Relaxed structures: HfTeH2

In HfTeH2, every Hf atom was replaced by Ti, Zr or Sn. Each began in the structure of HfTeH2, and the atoms and the lattice relaxed within its symmetry.

HfTeH2 (R-3m), relaxed in r2SCAN+rVV10 (our DFT code):
{"group": "R-3m", "cell": {"a": 3.578, "c": 31.612}, "sites": [["H", "6c", 0, 0, 0.1844], ["H", "6c", 0, 0, 0.4589], ["Hf", "6c", 0, 0, 0.1194], ["Te", "6c", 0, 0, 0.2763]]}

HfTeH2 (R-3m), relaxed in rev-vdW-DF2 (CP2K):
{"group": "R-3m", "cell": {"a": 3.599, "c": 31.772}, "sites": [["H", "6c", 0, 0, 0.1845], ["H", "6c", 0, 0, 0.4597], ["Hf", "6c", 0, 0, 0.1198], ["Te", "6c", 0, 0, 0.2761]]}

TiTeH2 (R-3m), relaxed in rVV10 (our DFT code):
{"group": "R-3m", "cell": {"a": 3.422, "c": 31.524}, "sites": [["H", "6c", 0, 0, 0.1846], ["H", "6c", 0, 0, 0.4594], ["Te", "6c", 0, 0, 0.2741], ["Ti", "6c", 0, 0, 0.1226]]}

TiTeH2 (R-3m), relaxed in optB88-vdW (VASP):
{"group": "R-3m", "cell": {"a": 3.4, "c": 31.468}, "sites": [["H", "6c", 0, 0, 0.1846], ["H", "6c", 0, 0, 0.4599], ["Te", "6c", 0, 0, 0.2736], ["Ti", "6c", 0, 0, 0.1227]]}

ZrTeH2 (R-3m), relaxed in rVV10 (our DFT code):
{"group": "R-3m", "cell": {"a": 3.64, "c": 31.972}, "sites": [["H", "6c", 0, 0, 0.1855], ["H", "6c", 0, 0, 0.4574], ["Te", "6c", 0, 0, 0.2781], ["Zr", "6c", 0, 0, 0.119]]}

ZrTeH2 (R-3m), relaxed in optB88-vdW (VASP):
{"group": "R-3m", "cell": {"a": 3.617, "c": 31.97}, "sites": [["H", "6c", 0, 0, 0.1854], ["H", "6c", 0, 0, 0.4579], ["Te", "6c", 0, 0, 0.2774], ["Zr", "6c", 0, 0, 0.1193]]}

SnTeH2 (R-3m), unstable to distortion according to a learned potential, relaxed in rVV10 (our DFT code):
{"group": "R-3m", "cell": {"a": 3.865, "c": 32.803}, "sites": [["H", "6c", 0, 0, 0.1785], ["H", "6c", 0, 0, 0.4543], ["Sn", "6c", 0, 0, 0.1199], ["Te", "6c", 0, 0, 0.2995]]}

SnTeH2 (R-3m), unstable to distortion according to a learned potential, relaxed in optB88-vdW (VASP):
{"group": "R-3m", "cell": {"a": 3.831, "c": 32.219}, "sites": [["H", "6c", 0, 0, 0.1794], ["H", "6c", 0, 0, 0.4543], ["Sn", "6c", 0, 0, 0.1195], ["Te", "6c", 0, 0, 0.2989]]}

SnTeH2 (R-3m), unstable to distortion according to a learned potential, relaxed in rev-vdW-DF2 (CP2K):
{"group": "R-3m", "cell": {"a": 3.906, "c": 31.992}, "sites": [["H", "6c", 0, 0, 0.1786], ["H", "6c", 0, 0, 0.4551], ["Sn", "6c", 0, 0, 0.1187], ["Te", "6c", 0, 0, 0.2989]]}

TiTeH2 (R-3m), held on the lattice of HfTeH2, relaxed in r2SCAN+rVV10 (our DFT code):
{"group": "R-3m", "cell": {"a": 3.577, "c": 31.629}, "sites": [["H", "6c", 0, 0, 0.1834], ["H", "6c", 0, 0, 0.46], ["Te", "6c", 0, 0, 0.2704], ["Ti", "6c", 0, 0, 0.1227]]}

TiTeH2 (R-3m), held on the lattice of HfTeH2, relaxed in rVV10 (our DFT code):
{"group": "R-3m", "cell": {"a": 3.621, "c": 31.763}, "sites": [["H", "6c", 0, 0, 0.1835], ["H", "6c", 0, 0, 0.4594], ["Te", "6c", 0, 0, 0.2716], ["Ti", "6c", 0, 0, 0.1227]]}

TiTeH2 (R-3m), held on the lattice of HfTeH2, relaxed in optB88-vdW (VASP):
{"group": "R-3m", "cell": {"a": 3.593, "c": 31.767}, "sites": [["H", "6c", 0, 0, 0.1835], ["H", "6c", 0, 0, 0.4598], ["Te", "6c", 0, 0, 0.2709], ["Ti", "6c", 0, 0, 0.123]]}
